Relaxed structures: Be4Te3Se

In Be4Te3Se, every Be atom was replaced by Mg, Zn or Cd. Each began in the structure of Be4Te3Se, and the atoms and the lattice relaxed within its symmetry.

Be4Te3Se (Amm2), relaxed in BEEF-vdW (VASP):
{"group": "Amm2", "cell": {"a": 3.954, "b": 9.679, "c": 9.468}, "sites": [["Be", "2a", 0, 0, 0.1841], ["Be", "2a", 0, 0, 0.832], ["Be", "4e", 0.5, 0.1628, 0.4898], ["Se", "2b", 0.5, 0, 0.3114], ["Te", "2b", 0.5, 0, 0.6882], ["Te", "4d", 0, 0.1915, 0.0024]]}

Be4Te3Se (Amm2), relaxed in r2SCAN+D3(BJ)-ATM (our DFT code):
{"group": "Amm2", "cell": {"a": 3.916, "b": 9.582, "c": 9.352}, "sites": [["Be", "2a", 0, 0, 0.1836], ["Be", "2a", 0, 0, 0.833], ["Be", "4e", 0.5, 0.162, 0.4894], ["Se", "2b", 0.5, 0, 0.3101], ["Te", "2b", 0.5, 0, 0.6893], ["Te", "4d", 0, 0.1927, 0.0026]]}

Mg4Te3Se (Amm2), relaxed in r2SCAN (our DFT code):
{"group": "Amm2", "cell": {"a": 4.543, "b": 10.956, "c": 10.636}, "sites": [["Mg", "2a", 0, 0, 0.1844], ["Mg", "2a", 0, 0, 0.833], ["Mg", "4e", 0.5, 0.1639, 0.4874], ["Se", "2b", 0.5, 0, 0.3082], ["Te", "2b", 0.5, 0, 0.6882], ["Te", "4d", 0, 0.1924, 0.0057]]}

Mg4Te3Se (Amm2), relaxed in PBEsol (our DFT code):
{"group": "Amm2", "cell": {"a": 4.536, "b": 10.904, "c": 10.596}, "sites": [["Mg", "2a", 0, 0, 0.1849], ["Mg", "2a", 0, 0, 0.8327], ["Mg", "4e", 0.5, 0.1644, 0.4871], ["Se", "2b", 0.5, 0, 0.3079], ["Te", "2b", 0.5, 0, 0.6879], ["Te", "4d", 0, 0.1922, 0.0063]]}

Mg4Te3Se (Amm2), relaxed in BEEF-vdW (VASP):
{"group": "Amm2", "cell": {"a": 4.584, "b": 11.078, "c": 10.778}, "sites": [["Mg", "2a", 0, 0, 0.1846], ["Mg", "2a", 0, 0, 0.8322], ["Mg", "4e", 0.5, 0.1645, 0.4879], ["Se", "2b", 0.5, 0, 0.3094], ["Te", "2b", 0.5, 0, 0.6874], ["Te", "4d", 0, 0.1914, 0.0053]]}

Zn4Te3Se (Amm2), relaxed in r2SCAN (our DFT code):
{"group": "Amm2", "cell": {"a": 4.268, "b": 10.464, "c": 10.197}, "sites": [["Se", "2b", 0.5, 0, 0.3122], ["Te", "2b", 0.5, 0, 0.6859], ["Te", "4d", 0, 0.1894, 0.0031], ["Zn", "2a", 0, 0, 0.1846], ["Zn", "2a", 0, 0, 0.8302], ["Zn", "4e", 0.5, 0.1668, 0.4904]]}

Zn4Te3Se (Amm2), relaxed in PBEsol (our DFT code):
{"group": "Amm2", "cell": {"a": 4.234, "b": 10.395, "c": 10.141}, "sites": [["Se", "2b", 0.5, 0, 0.3132], ["Te", "2b", 0.5, 0, 0.6849], ["Te", "4d", 0, 0.1882, 0.0032], ["Zn", "2a", 0, 0, 0.1851], ["Zn", "2a", 0, 0, 0.8296], ["Zn", "4e", 0.5, 0.1674, 0.4904]]}

Zn4Te3Se (Amm2), relaxed in BEEF-vdW (VASP):
{"group": "Amm2", "cell": {"a": 4.347, "b": 10.671, "c": 10.407}, "sites": [["Se", "2b", 0.5, 0, 0.3139], ["Te", "2b", 0.5, 0, 0.6844], ["Te", "4d", 0, 0.1878, 0.0027], ["Zn", "2a", 0, 0, 0.1854], ["Zn", "2a", 0, 0, 0.8287], ["Zn", "4e", 0.5, 0.1683, 0.4911]]}

Zn4Te3Se (Amm2), relaxed in r2SCAN+D3(BJ)-ATM (our DFT code):
{"group": "Amm2", "cell": {"a": 4.257, "b": 10.409, "c": 10.13}, "sites": [["Se", "2b", 0.5, 0, 0.3114], ["Te", "2b", 0.5, 0, 0.6865], ["Te", "4d", 0, 0.19, 0.0034], ["Zn", "2a", 0, 0, 0.1844], ["Zn", "2a", 0, 0, 0.8306], ["Zn", "4e", 0.5, 0.1666, 0.4901]]}

Cd4Te3Se (Amm2), relaxed in r2SCAN (our DFT code):
{"group": "Amm2", "cell": {"a": 4.596, "b": 11.235, "c": 10.939}, "sites": [["Cd", "2a", 0, 0, 0.1865], ["Cd", "2a", 0, 0, 0.828], ["Cd", "4e", 0.5, 0.1699, 0.4902], ["Se", "2b", 0.5, 0, 0.3135], ["Te", "2b", 0.5, 0, 0.6836], ["Te", "4d", 0, 0.1871, 0.0041]]}

Cd4Te3Se (Amm2), relaxed in PBEsol (our DFT code):
{"group": "Amm2", "cell": {"a": 4.539, "b": 11.141, "c": 10.867}, "sites": [["Cd", "2a", 0, 0, 0.1873], ["Cd", "2a", 0, 0, 0.8268], ["Cd", "4e", 0.5, 0.171, 0.4905], ["Se", "2b", 0.5, 0, 0.3154], ["Te", "2b", 0.5, 0, 0.6818], ["Te", "4d", 0, 0.1853, 0.0039]]}

Cd4Te3Se (Amm2), relaxed in BEEF-vdW (VASP):
{"group": "Amm2", "cell": {"a": 4.682, "b": 11.449, "c": 11.164}, "sites": [["Cd", "2a", 0, 0, 0.1873], ["Cd", "2a", 0, 0, 0.8265], ["Cd", "4e", 0.5, 0.1713, 0.4909], ["Se", "2b", 0.5, 0, 0.3151], ["Te", "2b", 0.5, 0, 0.6822], ["Te", "4d", 0, 0.1857, 0.0036]]}
